Relaxed structures: NaMo6Se8

Biaxial strain was applied to NaMo6Se8 in the (10-10) plane. Positive strain is tensile. The atoms and the rest of the lattice relaxed, so that the only stress is the imposed one.

NaMo6Se8 (R-3), relaxed in PBEsol (VASP):
{"group": "R-3", "cell": {"a": 9.474, "c": 11.719}, "sites": [["Mo", "18f", 0.0161, 0.1699, 0.4031], ["Na", "3a", 0, 0, 0], ["Se", "6c", 0, 0, 0.2344], ["Se", "18f", 0.003, 0.3703, 0.2483]]}

NaMo6Se8 (R-3), +1% biaxial strain in the (10-10) plane, relaxed in PBEsol (VASP):
{"group": "P-1", "cell": {"a": 6.71, "b": 6.743, "c": 6.767, "alpha": 90.2, "beta": 91.11, "gamma": 91.52}, "sites": [["Mo", "2i", 0.2363, 0.4417, 0.579], ["Mo", "2i", 0.4202, 0.7666, 0.4439], ["Mo", "2i", 0.4393, 0.4176, 0.2333], ["Na", "1a", 0, 0, 0], ["Se", "2i", 0.1198, 0.6105, 0.2517], ["Se", "2i", 0.2421, 0.7681, 0.7642], ["Se", "2i", 0.2486, 0.1184, 0.3807], ["Se", "2i", 0.3866, 0.253, 0.8749]]}

NaMo6Se8 (R-3), +2% biaxial strain in the (10-10) plane, relaxed in PBEsol (VASP):
{"group": "P-1", "cell": {"a": 6.717, "b": 6.761, "c": 6.813, "alpha": 90.79, "beta": 91.72, "gamma": 92.64}, "sites": [["Mo", "2i", 0.2381, 0.4396, 0.5779], ["Mo", "2i", 0.4214, 0.765, 0.4448], ["Mo", "2i", 0.4361, 0.4155, 0.2342], ["Na", "1a", 0, 0, 0], ["Se", "2i", 0.1181, 0.604, 0.253], ["Se", "2i", 0.2466, 0.1138, 0.3787], ["Se", "2i", 0.249, 0.7684, 0.7638], ["Se", "2i", 0.3871, 0.255, 0.872]]}

NaMo6Se8 (R-3), +3% biaxial strain in the (10-10) plane, relaxed in PBEsol (VASP):
{"group": "P-1", "cell": {"a": 6.734, "b": 6.786, "c": 6.853, "alpha": 91.37, "beta": 92.41, "gamma": 93.59}, "sites": [["Mo", "2i", 0.2392, 0.438, 0.5769], ["Mo", "2i", 0.4225, 0.7633, 0.4451], ["Mo", "2i", 0.4329, 0.4134, 0.2362], ["Na", "1a", 0, 0, 0], ["Se", "2i", 0.1163, 0.5984, 0.2542], ["Se", "2i", 0.2448, 0.1098, 0.3777], ["Se", "2i", 0.2545, 0.7683, 0.7624], ["Se", "2i", 0.388, 0.2576, 0.8695]]}

NaMo6Se8 (R-3), +3% biaxial strain in the (10-10) plane, other dimensions held, relaxed in PBEsol (VASP):
{"group": "P-1", "cell": {"a": 6.791, "b": 6.891, "c": 6.891, "alpha": 90.16, "beta": 91.51, "gamma": 91.51}, "sites": [["Mo", "2i", 0.2416, 0.4412, 0.5783], ["Mo", "2i", 0.4199, 0.7602, 0.4419], ["Mo", "2i", 0.4371, 0.4177, 0.2397], ["Na", "1a", 0, 0, 0], ["Se", "2i", 0.1185, 0.607, 0.2581], ["Se", "2i", 0.2459, 0.7639, 0.7571], ["Se", "2i", 0.2551, 0.12, 0.3838], ["Se", "2i", 0.3916, 0.2621, 0.8745]]}
